Relaxed structures: Sc3In3TiSe8

The amount of P in Sc3In3TiSe8 was varied, by putting it in place of one Se atom (next to 2 Sc and 1 Ti) in cells of 60 and 15 atoms. In each cell the atoms and the lattice relaxed.

Sc3In3TiSe8 (R-3m), relaxed in r2SCAN+D3(BJ)-ATM (our DFT code):
{"group": "R-3m", "cell": {"a": 7.646, "c": 22.512}, "sites": [["In", "9e", 0, 0.5, 0], ["Sc", "9d", 0, 0.5, 0.5], ["Se", "6c", 0, 0, 0.2346], ["Se", "18h", 0.0122, 0.5061, 0.2336], ["Ti", "3b", 0, 0, 0.5]]}

Sc3In3TiSe8 (R-3m), relaxed in r2SCAN-L (VASP):
{"group": "R-3m", "cell": {"a": 7.691, "c": 23.018}, "sites": [["In", "9e", 0, 0.5, 0], ["Sc", "9d", 0, 0.5, 0.5], ["Se", "6c", 0, 0, 0.2329], ["Se", "18h", 0.0124, 0.5062, 0.2318], ["Ti", "3b", 0, 0, 0.5]]}

Sc3In3TiSe8 (R-3m), relaxed in HSE06 (our DFT code):
{"group": "R-3m", "cell": {"a": 7.684, "c": 23.414}, "sites": [["In", "9e", 0, 0.5, 0], ["Sc", "9d", 0, 0.5, 0.5], ["Se", "6c", 0, 0, 0.2317], ["Se", "18h", 0.0142, 0.5071, 0.2302], ["Ti", "3b", 0, 0, 0.5]]}

P substituting for Se (next to 2 Sc and 1 Ti) in Sc3In3TiSe8 (R-3m), 3.12% P, relaxed in r2SCAN (our DFT code):
60
Lattice="7.6853 4.4473 -7.5183 7.7066 -4.4494 7.5385 -0.0088 -8.8793 -7.5183" pbc="T T T"
Se 5.684 -5.573 -12.76
Se 7.668 -2.137 -12.76
Se 9.675 -5.586 -12.747
Sc 7.68 -6.655 -11.257
Ti 11.535 -6.659 -11.257
Sc 9.603 -3.324 -11.257
Sc 5.753 -3.321 -11.236
Se 7.68 -4.434 -9.728
In 1.906 -5.568 -7.492
In 5.76 -5.545 -7.467
In 9.604 -5.545 -7.462
In 7.682 -2.216 -7.467
In 5.775 1.134 -7.492
In 11.498 -8.885 -7.447
In 13.443 -5.515 -7.447
Se 3.849 -6.67 -5.272
Se 1.822 -3.382 -5.287
Se 5.829 -3.365 -5.27
Se 7.701 0.002 -5.272
Se 3.84 0.114 -5.287
Se 5.689 -10.028 -5.237
Se 9.693 -10.015 -5.225
Se 11.536 -6.661 -5.221
Se 7.7 -6.593 -5.216
Se 9.56 -3.372 -5.216
Se 13.519 -3.387 -5.225
Se 11.529 0.087 -5.237
Sc 3.849 -4.424 -3.792
Sc 5.756 -1.121 -3.792
Ti 11.527 -11.098 -3.743
Sc 5.762 -7.773 -3.729
Sc 9.617 -7.742 -3.685
Ti 7.808 -4.508 -3.658
Sc 11.513 -4.457 -3.685
Ti 15.375 -4.434 -3.743
Sc 9.613 -1.104 -3.729
Se 1.846 -5.493 -2.273
Se 3.832 -2.212 -2.276
Se 5.68 1.148 -2.273
Se 3.84 -8.967 -2.238
Se 11.54 -8.979 -2.207
Se 7.681 -8.905 -2.2
Se 5.825 -5.509 -2.237
P 9.497 -5.483 -2.246
Se 13.546 -5.505 -2.207
Se 7.683 -2.29 -2.237
Se 11.552 -2.2 -2.2
Se 9.686 1.158 -2.238
In 7.824 -6.614 -0.251
In 9.639 -3.469 -0.251
In 1.933 -3.329 -0.034
In 5.767 -3.329 0.037
In 3.85 -0.01 -0.034
Se 7.696 -4.444 2.207
Sc 5.788 -5.552 3.746
Sc 9.623 -5.556 3.726
Sc 7.702 -2.237 3.746
Se 7.707 -6.737 5.251
Se 5.706 -3.295 5.258
Se 9.688 -3.306 5.251

P substituting for Se (next to 2 Sc and 1 Ti) in Sc3In3TiSe8 (R-3m), 3.12% P, relaxed in PBEsol (our DFT code):
60
Lattice="7.555 4.3718 -7.3778 7.5764 -4.3742 7.3979 -0.0086 -8.7288 -7.3778" pbc="T T T"
Se 5.586 -5.48 -12.571
Se 9.512 -5.492 -12.556
Se 7.539 -2.098 -12.571
Sc 7.546 -6.542 -11.055
Sc 9.439 -3.264 -11.055
Sc 5.652 -3.263 -11.042
Se 7.548 -4.358 -9.517
In 1.878 -5.469 -7.366
In 5.675 1.108 -7.366
In 11.309 -8.73 -7.331
In 5.666 -5.456 -7.35
In 9.442 -5.451 -7.331
In 13.215 -5.429 -7.331
In 7.558 -2.179 -7.35
Se 5.594 -9.859 -5.181
Se 9.526 -9.849 -5.173
Se 3.783 -6.556 -5.216
Se 7.565 -6.481 -5.165
Se 11.338 -6.546 -5.175
Se 1.796 -3.319 -5.218
Se 5.742 -3.315 -5.196
Se 9.396 -3.311 -5.165
Se 13.292 -3.325 -5.173
Se 7.569 0.002 -5.216
Se 3.773 0.104 -5.218
Se 11.335 0.085 -5.181
Ti 11.329 -10.904 -3.675
Sc 5.667 -7.642 -3.661
Sc 3.788 -4.353 -3.711
Ti 15.108 -4.359 -3.675
Sc 5.664 -1.104 -3.711
Sc 9.452 -1.087 -3.661
Sc 9.45 -7.599 -3.614
Ti 7.664 -4.425 -3.599
Sc 11.305 -4.384 -3.614
Se 3.772 -8.814 -2.161
Se 1.812 -5.404 -2.192
Se 5.725 -5.417 -2.158
P 9.341 -5.393 -2.174
Se 3.771 -2.177 -2.178
Se 7.554 -2.249 -2.158
Se 5.586 1.133 -2.192
Se 9.519 1.14 -2.161
Se 7.55 -8.757 -2.122
Se 11.347 -8.824 -2.136
Se 13.315 -5.415 -2.136
Se 11.359 -2.16 -2.122
In 7.696 -6.504 -0.166
In 9.48 -3.413 -0.166
In 1.899 -3.276 -0.013
In 5.673 -3.276 0.016
In 3.786 -0.007 -0.013
Se 7.572 -4.372 2.139
Sc 5.688 -5.463 3.681
Sc 9.46 -5.462 3.675
Ti 3.793 -2.19 3.704
Sc 7.575 -2.195 3.681
Se 7.573 -6.629 5.202
Se 5.607 -3.237 5.204
Se 9.527 -3.244 5.202

P substituting for Se (next to 2 Sc and 1 Ti) in Sc3In3TiSe8 (R-3m), 3.12% P, relaxed in r2SCAN+D3(BJ)-ATM (our DFT code):
60
Lattice="7.64 4.4217 -7.4441 7.662 -4.4237 7.465 -0.0093 -8.8273 -7.4441" pbc="T T T"
Se 5.653 -5.538 -12.656
Se 7.623 -2.126 -12.656
Se 9.615 -5.551 -12.647
Sc 7.632 -6.616 -11.149
Ti 11.467 -6.62 -11.148
Sc 5.716 -3.3 -11.129
Sc 9.546 -3.302 -11.149
Se 7.636 -4.408 -9.62
In 11.434 -8.829 -7.386
In 1.893 -5.535 -7.427
In 5.729 -5.515 -7.402
In 9.55 -5.514 -7.392
In 13.363 -5.487 -7.386
In 7.641 -2.204 -7.402
In 5.74 1.128 -7.427
Se 5.658 -9.968 -5.208
Se 9.633 -9.956 -5.195
Se 3.825 -6.631 -5.24
Se 7.654 -6.56 -5.189
Se 11.469 -6.622 -5.188
Se 1.816 -3.358 -5.248
Se 13.439 -3.364 -5.195
Se 5.789 -3.342 -5.238
Se 9.508 -3.348 -5.189
Se 7.655 0.003 -5.24
Se 3.816 0.107 -5.248
Se 11.462 0.084 -5.208
Sc 3.83 -4.399 -3.751
Sc 5.725 -1.118 -3.751
Ti 11.458 -11.031 -3.706
Sc 5.731 -7.727 -3.695
Ti 15.282 -4.408 -3.706
Sc 9.557 -1.1 -3.695
Sc 9.558 -7.689 -3.646
Ti 7.762 -4.481 -3.622
Sc 11.438 -4.433 -3.646
Se 3.816 -8.911 -2.2
Se 7.634 -8.855 -2.163
Se 11.473 -8.921 -2.166
Se 1.838 -5.464 -2.231
Se 5.787 -5.48 -2.197
P 9.443 -5.452 -2.208
Se 13.462 -5.475 -2.166
Se 7.639 -2.271 -2.197
Se 3.811 -2.2 -2.228
Se 11.486 -2.184 -2.163
Se 5.651 1.14 -2.231
Se 9.625 1.15 -2.2
In 7.778 -6.578 -0.204
In 9.586 -3.447 -0.204
In 1.921 -3.312 -0.021
In 5.735 -3.311 0.022
In 3.829 -0.008 -0.021
Se 7.654 -4.419 2.176
Sc 5.753 -5.523 3.71
Sc 9.566 -5.523 3.699
Sc 7.66 -2.221 3.71
Se 7.661 -6.696 5.227
Se 5.675 -3.276 5.226
Se 9.629 -3.286 5.227

P substituting for Se (next to 2 Sc and 1 Ti) in Sc3In3TiSe8 (R-3m), 3.12% P, relaxed in HSE06 (our DFT code):
60
Lattice="7.6794 4.4425 -7.5972 7.7001 -4.4457 7.6165 -0.0076 -8.8718 -7.5972" pbc="T T T"
Se 5.675 -5.569 -12.863
Se 9.677 -5.587 -12.855
Se 7.661 -2.13 -12.863
Ti 11.525 -6.654 -11.375
Sc 7.675 -6.648 -11.373
Sc 9.595 -3.323 -11.373
Sc 5.748 -3.319 -11.347
Se 7.676 -4.432 -9.845
In 1.904 -5.571 -7.569
In 5.776 1.137 -7.569
In 11.492 -8.872 -7.523
In 5.761 -5.546 -7.54
In 9.599 -5.542 -7.535
In 13.429 -5.516 -7.523
In 7.684 -2.216 -7.54
Se 5.678 -10.022 -5.266
Se 9.695 -10.009 -5.253
Se 3.847 -6.668 -5.307
Se 1.81 -3.387 -5.323
Se 5.842 -3.373 -5.294
Se 13.515 -3.391 -5.253
Se 7.698 0.003 -5.307
Se 3.838 0.126 -5.323
Se 11.518 0.094 -5.266
Se 11.523 -6.653 -5.244
Se 7.697 -6.579 -5.238
Se 9.546 -3.376 -5.238
Ti 11.519 -11.09 -3.784
Sc 5.758 -7.767 -3.767
Sc 3.843 -4.422 -3.835
Ti 15.364 -4.431 -3.784
Sc 5.751 -1.117 -3.835
Sc 9.605 -1.103 -3.767
Sc 9.609 -7.743 -3.72
Ti 7.791 -4.498 -3.695
Sc 11.51 -4.45 -3.72
Se 3.836 -8.969 -2.287
Se 11.532 -8.985 -2.253
Se 1.839 -5.483 -2.324
Se 5.824 -5.501 -2.283
P 9.481 -5.474 -2.292
Se 13.547 -5.494 -2.253
Se 7.676 -2.293 -2.283
Se 3.829 -2.211 -2.329
Se 5.668 1.148 -2.324
Se 9.686 1.162 -2.287
Se 7.673 -8.901 -2.242
Se 11.545 -2.194 -2.242
In 7.819 -6.607 -0.282
In 9.632 -3.468 -0.282
In 1.933 -3.322 -0.036
In 5.757 -3.324 0.04
In 3.844 -0.012 -0.036
Se 7.692 -4.441 2.235
Sc 9.616 -5.552 3.754
Sc 5.786 -5.545 3.779
Sc 7.695 -2.238 3.779
Se 7.704 -6.737 5.273
Se 5.698 -3.29 5.281
Se 9.686 -3.303 5.273

P substituting for Se (next to 2 Sc and 1 Ti) in Sc3In3TiSe8 (R-3m), 12.5% P, relaxed in r2SCAN (our DFT code):
15
Lattice="-7.7013 0.0021 -0.0487 3.8525 -6.6684 0.0487 -3.8031 2.1957 7.2256" pbc="T T T"
In -1.931 -3.329 0.053
Se 0.029 -4.461 2.132
Se -3.842 -4.371 2.146
Se -5.68 -1.165 2.126
Se -1.984 -1.154 2.146
Sc -1.904 -5.545 3.65
Sc 0.002 -2.245 3.65
Sc 1.934 -5.561 3.684
Ti -3.753 -2.277 3.684
Se -5.702 -3.31 5.133
P -2.046 -3.263 5.1
Se -3.833 -0.074 5.133
Se -7.691 -0.004 5.11
In -3.693 -4.422 7.103
In -1.866 -1.257 7.103

P substituting for Se (next to 2 Sc and 1 Ti) in Sc3In3TiSe8 (R-3m), 12.5% P, relaxed in PBEsol (our DFT code):
15
Lattice="-7.5726 0.0048 -0.0433 3.7905 -6.5557 0.0433 -3.7449 2.1621 7.1412" pbc="T T T"
In -1.893 -3.274 0.037
Se 0.027 -4.383 2.078
Se -3.782 -4.291 2.086
Se -5.583 -1.144 2.072
Se -1.957 -1.13 2.086
Sc 1.902 -5.465 3.638
Sc -1.873 -5.441 3.609
Ti -3.702 -2.23 3.629
Sc -0.006 -2.208 3.609
Se -5.609 -3.247 5.097
P -2.007 -3.208 5.056
Se -3.775 -0.07 5.097
Se -7.56 -0.003 5.074
In -3.63 -4.346 7.045
In -1.834 -1.235 7.045

P substituting for Se (next to 2 Sc and 1 Ti) in Sc3In3TiSe8 (R-3m), 12.5% P, relaxed in r2SCAN+D3(BJ)-ATM (our DFT code):
15
Lattice="-7.6551 0.0026 -0.0456 3.8298 -6.6282 0.0456 -3.783 2.1841 7.1584" pbc="T T T"
In -1.917 -3.31 0.042
Se 0.027 -4.433 2.092
Se -3.822 -4.347 2.103
Se -5.649 -1.156 2.081
Se -1.971 -1.142 2.103
Sc -1.894 -5.507 3.616
Sc 1.922 -5.527 3.648
Ti -3.737 -2.26 3.644
Sc -0.003 -2.232 3.616
Se -5.673 -3.29 5.104
P -2.033 -3.244 5.065
Se -3.812 -0.068 5.104
Se -7.644 -0.004 5.077
In -3.67 -4.397 7.054
In -1.852 -1.249 7.054

P substituting for Se (next to 2 Sc and 1 Ti) in Sc3In3TiSe8 (R-3m), 12.5% P, relaxed in r2SCAN-L (VASP):
15
Lattice="-7.6973 0.0008 -0.0546 3.8494 -6.6657 0.0546 -3.7957 2.1915 7.3023" pbc="T T T"
In -1.927 -3.331 0.07
Se 0.034 -4.463 2.181
Se -3.835 -4.377 2.19
Se -5.678 -1.165 2.176
Se -1.975 -1.155 2.19
Sc 1.938 -5.562 3.726
Sc -1.899 -5.543 3.692
Ti -3.748 -2.279 3.727
Sc 0.003 -2.249 3.692
P -2.038 -3.266 5.133
Se -7.682 -0.008 5.141
Se -5.703 -3.314 5.166
Se -3.829 -0.069 5.166
In -3.698 -4.42 7.166
In -1.869 -1.252 7.166
